Relaxed structures: GeSi11

A uniaxial stress strained GeSi11 along [010]. Positive strain is tensile. Indices refer to the conventional cell of the ordered crystal (Pmm2). On the cubic axes of the simpler crystal in which Si and Ge aren't told apart, [010] is of the type <110>. The atoms and the rest of the lattice relaxed, so that the only stress is the imposed one.

GeSi11 (Pmm2), relaxed in PBEsol (GPAW):
{"group": "Pmm2", "cell": {"a": 3.862, "b": 11.594, "c": 5.451}, "sites": [["Ge", "1d", 0.5, 0.5, 0.7495], ["Si", "1a", 0, 0, 0.2507], ["Si", "1b", 0, 0.5, 0.491], ["Si", "1c", 0.5, 0, 0.0015], ["Si", "2g", 0, 0.166, 0.5015], ["Si", "2g", 0, 0.3316, 0.2497], ["Si", "2h", 0.5, 0.1653, 0.7503], ["Si", "2h", 0.5, 0.3301, 0.002]]}

GeSi11 (Pmm2), relaxed in optB88-vdW (CP2K):
{"group": "Pmm2", "cell": {"a": 3.881, "b": 11.65, "c": 5.481}, "sites": [["Ge", "1d", 0.5, 0.5, 0.7491], ["Si", "1a", 0, 0, 0.2508], ["Si", "1b", 0, 0.5, 0.4895], ["Si", "1c", 0.5, 0, 0.0017], ["Si", "2g", 0, 0.1658, 0.5019], ["Si", "2g", 0, 0.3313, 0.2497], ["Si", "2h", 0.5, 0.1651, 0.7505], ["Si", "2h", 0.5, 0.3294, 0.0024]]}

GeSi11 (Pmm2), +1% uniaxial strain along [010], relaxed in PBEsol (GPAW):
{"group": "Pmm2", "cell": {"a": 3.86, "b": 11.713, "c": 5.43}, "sites": [["Ge", "1d", 0.5, 0.5, 0.7503], ["Si", "1a", 0, 0, 0.2514], ["Si", "1b", 0, 0.5, 0.4903], ["Si", "1c", 0.5, 0, 0.0007], ["Si", "2g", 0, 0.166, 0.5008], ["Si", "2g", 0, 0.3316, 0.2505], ["Si", "2h", 0.5, 0.1653, 0.7511], ["Si", "2h", 0.5, 0.3301, 0.0013]]}

GeSi11 (Pmm2), +1% uniaxial strain along [010], relaxed in LDA (VASP):
{"group": "Pmm2", "cell": {"a": 3.838, "b": 11.642, "c": 5.399}, "sites": [["Ge", "1d", 0.5, 0.5, 0.7503], ["Si", "1a", 0, 0, 0.2513], ["Si", "1b", 0, 0.5, 0.4919], ["Si", "1c", 0.5, 0, 0.0005], ["Si", "2g", 0, 0.1661, 0.5005], ["Si", "2g", 0, 0.332, 0.2505], ["Si", "2h", 0.5, 0.1656, 0.751], ["Si", "2h", 0.5, 0.3307, 0.001]]}

GeSi11 (Pmm2), +2% uniaxial strain along [010], relaxed in PBEsol (GPAW):
{"group": "Pmm2", "cell": {"a": 3.857, "b": 11.829, "c": 5.408}, "sites": [["Ge", "1d", 0.5, 0.5, 0.7511], ["Si", "1a", 0, 0, 0.252], ["Si", "1b", 0, 0.5, 0.4895], ["Si", "1c", 0.5, 0, 0], ["Si", "2g", 0, 0.166, 0.5], ["Si", "2g", 0, 0.3317, 0.2512], ["Si", "2h", 0.5, 0.1653, 0.7518], ["Si", "2h", 0.5, 0.3301, 0.0007]]}

GeSi11 (Pmm2), +2% uniaxial strain along [010], relaxed in LDA (VASP):
{"group": "Pmm2", "cell": {"a": 3.836, "b": 11.758, "c": 5.378}, "sites": [["Ge", "1d", 0.5, 0.5, 0.7511], ["Si", "1a", 0, 0, 0.2519], ["Si", "1b", 0, 0.5, 0.4912], ["Si", "1c", 0.5, 0, 0.9998], ["Si", "2g", 0, 0.1661, 0.4998], ["Si", "2g", 0, 0.332, 0.2512], ["Si", "2h", 0.5, 0.1656, 0.7517], ["Si", "2h", 0.5, 0.3307, 0.0003]]}

GeSi11 (Pmm2), +3% uniaxial strain along [010], relaxed in PBEsol (GPAW):
{"group": "Pmm2", "cell": {"a": 3.855, "b": 11.945, "c": 5.387}, "sites": [["Ge", "1d", 0.5, 0.5, 0.7519], ["Si", "1a", 0, 0, 0.2526], ["Si", "1b", 0, 0.5, 0.4888], ["Si", "1c", 0.5, 0, 0.9993], ["Si", "2g", 0, 0.166, 0.4993], ["Si", "2g", 0, 0.3317, 0.2519], ["Si", "2h", 0.5, 0.1653, 0.7525], ["Si", "2h", 0.5, 0.3301, 0]]}

GeSi11 (Pmm2), +3% uniaxial strain along [010], relaxed in LDA (VASP):
{"group": "Pmm2", "cell": {"a": 3.834, "b": 11.873, "c": 5.356}, "sites": [["Ge", "1d", 0.5, 0.5, 0.7518], ["Si", "1a", 0, 0, 0.2525], ["Si", "1b", 0, 0.5, 0.4904], ["Si", "1c", 0.5, 0, 0.9991], ["Si", "2g", 0, 0.1661, 0.499], ["Si", "2g", 0, 0.332, 0.2519], ["Si", "2h", 0.5, 0.1656, 0.7525], ["Si", "2h", 0.5, 0.3307, 0.9997]]}

GeSi11 (Pmm2), +3% uniaxial strain along [010], relaxed in r2SCAN (GPAW):
{"group": "Pmm2", "cell": {"a": 3.861, "b": 11.956, "c": 5.403}, "sites": [["Ge", "1d", 0.5, 0.5, 0.7515], ["Si", "1a", 0, 0, 0.2524], ["Si", "1b", 0, 0.5, 0.4898], ["Si", "1c", 0.5, 0, 0.9993], ["Si", "2g", 0, 0.166, 0.4994], ["Si", "2g", 0, 0.3319, 0.2517], ["Si", "2h", 0.5, 0.1655, 0.7523], ["Si", "2h", 0.5, 0.3303, 0.0001]]}

GeSi11 (Pmm2), +3% uniaxial strain along [010], relaxed in optB88-vdW (CP2K):
{"group": "Pmm2", "cell": {"a": 3.877, "b": 11.999, "c": 5.424}, "sites": [["Ge", "1d", 0.5, 0.5, 0.751], ["Si", "1a", 0, 0, 0.2525], ["Si", "1b", 0, 0.5, 0.4875], ["Si", "1c", 0.5, 0, 0.9999], ["Si", "2g", 0, 0.1658, 0.5001], ["Si", "2g", 0, 0.3313, 0.2515], ["Si", "2h", 0.5, 0.165, 0.7523], ["Si", "2h", 0.5, 0.3293, 0.0007]]}

GeSi11 (Pmm2), +3% uniaxial strain along [010], other dimensions held, relaxed in PBEsol (GPAW):
{"group": "Pmm2", "cell": {"a": 3.86, "b": 11.945, "c": 5.449}, "sites": [["Ge", "1d", 0.5, 0.5, 0.7516], ["Si", "1a", 0, 0, 0.2525], ["Si", "1b", 0, 0.5, 0.4891], ["Si", "1c", 0.5, 0, 0.9995], ["Si", "2g", 0, 0.166, 0.4995], ["Si", "2g", 0, 0.3317, 0.2517], ["Si", "2h", 0.5, 0.1653, 0.7523], ["Si", "2h", 0.5, 0.3301, 0.0002]]}

GeSi11 (Pmm2), +3% uniaxial strain along [010], other dimensions held, relaxed in LDA (VASP):
{"group": "Pmm2", "cell": {"a": 3.84, "b": 11.873, "c": 5.42}, "sites": [["Ge", "1d", 0.5, 0.5, 0.7516], ["Si", "1a", 0, 0, 0.2523], ["Si", "1b", 0, 0.5, 0.4907], ["Si", "1c", 0.5, 0, 0.9993], ["Si", "2g", 0, 0.1661, 0.4993], ["Si", "2g", 0, 0.332, 0.2517], ["Si", "2h", 0.5, 0.1656, 0.7522], ["Si", "2h", 0.5, 0.3307, 0.9999]]}
